VFePt2 (P4/mmm)

The starting structure is a calculated one from the Alexandria database (agm001246976).

We optimised the atoms and lattice with plane-wave r2SCAN in our DFT code, keeping the symmetry. For comparison we relaxed it with the machine-learned potential PET-OMat-S.

Computing times, on virtual CPUs of a shared AMD EPYC server
Method | k-points | One run
r2SCAN (our DFT code) | 10×10×10 | 80 s on 1 CPU
r2SCAN (VASP) | 10×10×10 | not given
MS0 (VASP) | 10×10×10 | not given
r2SCAN+rVV10 (our DFT code) | 10×10×10 | 56 s on 1 CPU
PET-OMat-S | n/a | under 1 s on 1 CPU
PBEsol+DMFT (w2dynamics) | 16×16×16 | not given
One run is the wall time to compute the 4-atom cell from scratch, at fixed geometry with those k-points, plus any analysis of its bands, orbitals and charges, which differs between methods. DMFT's k-points and times are for primitive cells, which can have fewer atoms, and one run covers its bands and all the iterations of its loop.

r2SCAN tends to overstate a metal's moments. Bulk VFePt2 was computed with parallel spins. At its relaxed geometry under PBEsol, the lower of two antiparallel starts ends about 25 meV per magnetic atom higher, and no other order was tried. That test may not hold for r2SCAN, which finds much larger moments.

The crystal is tetragonal (P4/mmm). Its primitive cell in fractional coordinates:
a, b, c = 3.847, 3.847, 3.819 Å; α, β, γ = 90°, 90°, 90°
V 0 0 0
Fe 0.5 0.5 0
Pt 0 0.5 0.5
Pt 0.5 0 0.5

Property | Method and value
Formation energy (eV/atom) | PET-OMat-S gives −0.411
Volume per atom (Å³) | PET-OMat-S gives 13.95
Bulk modulus (GPa) | PET-OMat-S gives 131

The hybrid HSE06 in our DFT code has no result, as its electronic state failed the program's own checks. The hybrid HSE12 in our DFT code has no result, as its electronic state failed the program's own checks. Dynamical mean-field theory (PBEsol+DMFT in w2dynamics; U = 6.6 eV and J = 0.82 eV on Fe d; U = 4.9 eV and J = 0.64 eV on V d) describes the paramagnet at 600 K. Such results depend on U and J. The paramagnet is a metal whose quasiparticles are damped, so its mass enhancement is rough. It has a mass enhancement of 3.0 and unscreened d moments of up to 1.8 μB.

At 0 K, r2SCAN finds no imaginary vibration at the zone centre.